Relaxed structures: InAl2NP2

In InAl2NP2, a fraction x of the In atoms was replaced by Ga. Every composition used one cell of 12 atoms with 2 of these sites, and the atoms and the lattice relaxed.

InAl2NP2 (Imm2), relaxed in HSE06 (our DFT code):
{"group": "Imm2", "cell": {"a": 3.763, "b": 11.051, "c": 5.255}, "sites": [["Al", "4d", 0, 0.1445, 0.0279], ["In", "2b", 0, 0.5, 0.949], ["N", "2a", 0, 0, 0.2143], ["P", "4d", 0, 0.3275, 0.2654]]}

InAl2NP2 (Imm2), relaxed in PBEsol (our DFT code):
{"group": "Imm2", "cell": {"a": 3.761, "b": 11.067, "c": 5.239}, "sites": [["Al", "4d", 0, 0.1446, 0.0278], ["In", "2b", 0, 0.5, 0.9495], ["N", "2a", 0, 0, 0.2151], ["P", "4d", 0, 0.3274, 0.2649]]}

InAl2NP2 (Imm2), relaxed in PBEsol+D3(BJ) (VASP):
{"group": "Imm2", "cell": {"a": 3.73, "b": 10.993, "c": 5.197}, "sites": [["Al", "4d", 0, 0.1447, 0.0277], ["In", "2b", 0, 0.5, 0.9497], ["N", "2a", 0, 0, 0.2159], ["P", "4d", 0, 0.3273, 0.2645]]}

InAl2NP2 (started in Imm2), relaxed in r2SCAN-L (VASP):
{"group": "Cm", "cell": {"a": 6.47, "b": 11.03, "c": 3.766, "beta": 125.59}, "sites": [["Al", "4b", 0.0269, 0.3546, 0.0264], ["In", "2a", 0.4499, 0.5, 0.9508], ["N", "2a", 0.2113, 0.5, 0.2119], ["P", "4b", 0.2674, 0.1731, 0.2672]]}

InAl2NP2 (Imm2), relaxed in r2SCANh (our DFT code):
{"group": "Imm2", "cell": {"a": 3.762, "b": 11.047, "c": 5.249}, "sites": [["Al", "4d", 0, 0.3554, 0.0279], ["In", "2a", 0, 0, 0.9495], ["N", "2b", 0, 0.5, 0.2136], ["P", "4d", 0, 0.1725, 0.2656]]}

InGaAl4N2P4 (Cm), relaxed in PBEsol (our DFT code):
{"group": "Cm", "cell": {"a": 6.324, "b": 11.016, "c": 6.319, "beta": 108.33}, "sites": [["Al", "4b", 0.4795, 0.1453, 0.0144], ["Al", "4b", 0.4901, 0.3583, 0.5158], ["Ga", "2a", 0.0254, 0, 0.9724], ["In", "2a", 0.0269, 0.5, 0.4768], ["N", "2a", 0.3669, 0, 0.0968], ["N", "2a", 0.4044, 0.5, 0.6324], ["P", "4b", 0.3716, 0.1749, 0.6298], ["P", "4b", 0.3721, 0.338, 0.1258]]}

InGaAl4N2P4 (Cm), relaxed in r2SCAN (our DFT code):
{"group": "Cm", "cell": {"a": 6.342, "b": 11.019, "c": 6.337, "beta": 108.33}, "sites": [["Al", "4b", 0.4797, 0.1453, 0.0136], ["Al", "4b", 0.4901, 0.3581, 0.5163], ["Ga", "2a", 0.0253, 0, 0.9728], ["In", "2a", 0.0265, 0.5, 0.4769], ["N", "2a", 0.368, 0, 0.0957], ["N", "2a", 0.4053, 0.5, 0.6315], ["P", "4b", 0.3707, 0.1748, 0.63], ["P", "4b", 0.372, 0.3378, 0.1266]]}

InGaAl4N2P4 (Cm), relaxed in PBEsol+D3(BJ) (VASP):
{"group": "Cm", "cell": {"a": 6.271, "b": 10.944, "c": 6.266, "beta": 108.33}, "sites": [["Al", "4b", 0.4791, 0.1455, 0.0147], ["Al", "4b", 0.4903, 0.3584, 0.5156], ["Ga", "2a", 0.0251, 0, 0.9724], ["In", "2a", 0.0273, 0.5, 0.4767], ["N", "2a", 0.366, 0, 0.0972], ["N", "2a", 0.4043, 0.5, 0.6331], ["P", "4b", 0.372, 0.3381, 0.1254], ["P", "4b", 0.3722, 0.175, 0.6296]]}

InGaAl4N2P4 (Cm), relaxed in r2SCAN-L (VASP):
{"group": "Cm", "cell": {"a": 6.339, "b": 10.983, "c": 6.338, "beta": 108.38}, "sites": [["Al", "4b", 0.4814, 0.1458, 0.0134], ["Al", "4b", 0.4897, 0.3573, 0.5161], ["Ga", "2a", 0.0247, 0, 0.972], ["In", "2a", 0.0249, 0.5, 0.4763], ["N", "2a", 0.3696, 0, 0.0952], ["N", "2a", 0.405, 0.5, 0.6303], ["P", "4b", 0.3694, 0.1752, 0.6312], ["P", "4b", 0.3725, 0.3373, 0.1275]]}

InGaAl4N2P4 (Cm), relaxed in r2SCANh (our DFT code):
{"group": "Cm", "cell": {"a": 6.33, "b": 10.998, "c": 6.325, "beta": 108.38}, "sites": [["Al", "4b", 0.4797, 0.1452, 0.0137], ["Al", "4b", 0.49, 0.3582, 0.5164], ["Ga", "2a", 0.0255, 0, 0.9726], ["In", "2a", 0.0265, 0.5, 0.4768], ["N", "2a", 0.3681, 0, 0.0962], ["N", "2a", 0.4047, 0.5, 0.6314], ["P", "4b", 0.3708, 0.1746, 0.6299], ["P", "4b", 0.3722, 0.3379, 0.1264]]}

GaAl2NP2 (Imm2), relaxed in HSE06 (our DFT code):
{"group": "Imm2", "cell": {"a": 3.632, "b": 10.926, "c": 5.063}, "sites": [["Al", "4d", 0, 0.1429, 0.0322], ["Ga", "2b", 0, 0.5, 0.9505], ["N", "2a", 0, 0, 0.24], ["P", "4d", 0, 0.3353, 0.2476]]}

GaAl2NP2 (Imm2), relaxed in PBEsol (our DFT code):
{"group": "Imm2", "cell": {"a": 3.628, "b": 10.938, "c": 5.049}, "sites": [["Al", "4d", 0, 0.1429, 0.0323], ["Ga", "2b", 0, 0.5, 0.9506], ["N", "2a", 0, 0, 0.2416], ["P", "4d", 0, 0.3355, 0.2465]]}

GaAl2NP2 (started in Imm2), relaxed in r2SCAN-L (VASP):
{"group": "Cm", "cell": {"a": 6.229, "b": 10.903, "c": 3.638, "beta": 125.72}, "sites": [["Al", "4b", 0.4688, 0.1437, 0.9697], ["Ga", "2a", 0.0482, 0, 0.0454], ["N", "2a", 0.262, 0, 0.7616], ["P", "4b", 0.2511, 0.3351, 0.7518]]}

GaAl2NP2 (Imm2), relaxed in r2SCANh (our DFT code):
{"group": "Imm2", "cell": {"a": 3.63, "b": 10.919, "c": 5.052}, "sites": [["Al", "4d", 0, 0.3571, 0.0321], ["Ga", "2a", 0, 0, 0.9513], ["N", "2b", 0, 0.5, 0.2398], ["P", "4d", 0, 0.1645, 0.2473]]}
